Trigonal LuGaAl6O12 from first principles

LuGaAl6O12 was built from InAl3O6 (R3; itself made from Al2O3 by substitution) by rearranging the Al and In atoms into a pattern of space group R-3, then replacing In by Ga, then replacing 50% of the Ga by Lu in an ordered pattern.

How was it computed?
The geometry is from PBE (VASP, 520 eV cutoff) under symmetry constraints. Single-point runs followed with the hybrid HSE06@PBE (GPAW). Values from the machine-learned potential MACE-MPA-0 follow a separate relaxation.

Computing times, on virtual CPUs of a shared server
Method | k-points | One run
PBE (VASP) | 5×5×5 | not given
r2SCAN+D4 (VASP) | 5×5×5 | not given
HSE06@PBE (GPAW) | 3×3×3 | 8.7 min on 6 CPUs
MACE-MPA-0 | n/a | 1.2 s on 1 CPU
One run is the wall time to compute the 20-atom cell from scratch, at fixed geometry with those k-points, plus any analysis of its bands, orbitals and charges, which differs between methods.

PBE (VASP): With the Lu_3 pseudopotential, Lu's bonds to O and F come out up to about 1% shorter than in all-electron runs with the same functional, and volumes up to 4% smaller.

What does the calculation predict?
Property | Method and value
Band gap (eV) | PBE gives 4.60, HSE06@PBE gives 6.61
Formation energy (eV/atom) | PBE gives −2.895, MACE-MPA-0 gives −3.052
Volume per atom (Å³) | PBE gives 9.47, MACE-MPA-0 gives 9.44
Bulk modulus (GPa) | MACE-MPA-0 gives 209
Harmonic-mean electron mass (m_e) | PBE gives 0.379
Harmonic-mean hole mass (m_e) | PBE gives 3.66

In PBE the gap is indirect; the valence edge is mainly O p; the conduction edge is mainly O s and Al s.

What is known of its stability?
At 0 K, MACE-MPA-0 finds no imaginary vibration in a supercell of 80 atoms.

Where are the atoms?
Trigonal, R3 (No. 146, hexagonal axes), with a = 4.949 Å, c = 26.798 Å
O 9b (0.0217, 0.3552, 0.0422), 9b (0.4103, 0.0224, 0.2094), 9b (0.3163, 0.3132, 0.1219), 9b (0.0278, 0.6595, 0.2916)
Al 3a (0, 0, 0.9251), 3a (0, 0, 0.4246), 3a (0, 0, 0.5766), 3a (0, 0, 0.0739), 3a (0, 0, 0.6783), 3a (0, 0, 0.8201)
Lu 3a (0, 0, 0.1831)
Ga 3a (0, 0, 0.3230)